Relaxed structures: MgAg2Mn2O6

In MgAg2Mn2O6, every Mg atom was replaced by Ni or Zn. Each began in the structure of MgAg2Mn2O6, and the atoms and the lattice relaxed within its symmetry.

MgAg2Mn2O6 (R-3), spin-polarized, unstable to distortion according to a learned potential, relaxed in HSE06 (VASP):
{"group": "R-3", "cell": {"a": 5.012, "c": 17.529}, "sites": [["Ag", "6c", 0, 0, 0.1645], ["Mg", "3a", 0, 0, 0], ["Mn", "6c", 0, 0, 0.3365], ["O", "18f", 0.0059, 0.6483, 0.9425]]}

MgAg2Mn2O6 (R-3), spin-polarized, unstable to distortion according to a learned potential, relaxed in PBEsol (VASP):
{"group": "R-3", "cell": {"a": 4.989, "c": 17.194}, "sites": [["Ag", "6c", 0, 0, 0.1647], ["Mg", "3a", 0, 0, 0], ["Mn", "6c", 0, 0, 0.3374], ["O", "18f", 0.0052, 0.3572, 0.9405]]}

MgAg2Mn2O6 (R-3), spin-polarized, unstable to distortion according to a learned potential, relaxed in r2SCAN (VASP):
{"group": "R-3", "cell": {"a": 5.005, "c": 17.418}, "sites": [["Ag", "6c", 0, 0, 0.1646], ["Mg", "3a", 0, 0, 0], ["Mn", "6c", 0, 0, 0.3368], ["O", "18f", 0.0053, 0.3558, 0.9415]]}

NiAg2Mn2O6 (R-3), spin-polarized, not the ground state, unstable to distortion according to a learned potential, relaxed in PBEsol (VASP):
{"group": "R-3", "cell": {"a": 4.955, "c": 17.211}, "sites": [["Ag", "6c", 0, 0, 0.1621], ["Mn", "6c", 0, 0, 0.3368], ["Ni", "3a", 0, 0, 0], ["O", "18f", 0.0055, 0.3567, 0.9398]]}

NiAg2Mn2O6 (R-3), spin-polarized, not the ground state, unstable to distortion according to a learned potential, relaxed in r2SCAN (VASP):
{"group": "R-3", "cell": {"a": 4.994, "c": 17.389}, "sites": [["Ag", "6c", 0, 0, 0.1623], ["Mn", "6c", 0, 0, 0.3366], ["Ni", "3a", 0, 0, 0], ["O", "18f", 0.0055, 0.3576, 0.9408]]}

ZnAg2Mn2O6 (R-3), spin-polarized, unstable to distortion according to a learned potential, relaxed in PBEsol (VASP):
{"group": "R-3", "cell": {"a": 5.021, "c": 17.088}, "sites": [["Ag", "6c", 0, 0, 0.1623], ["Mn", "6c", 0, 0, 0.3373], ["O", "18f", 0.0053, 0.6417, 0.9396], ["Zn", "3a", 0, 0, 0]]}

ZnAg2Mn2O6 (R-3), spin-polarized, unstable to distortion according to a learned potential, relaxed in r2SCAN (VASP):
{"group": "R-3", "cell": {"a": 5.039, "c": 17.328}, "sites": [["Ag", "6c", 0, 0, 0.1624], ["Mn", "6c", 0, 0, 0.3368], ["O", "18f", 0.0053, 0.3627, 0.9406], ["Zn", "3a", 0, 0, 0]]}
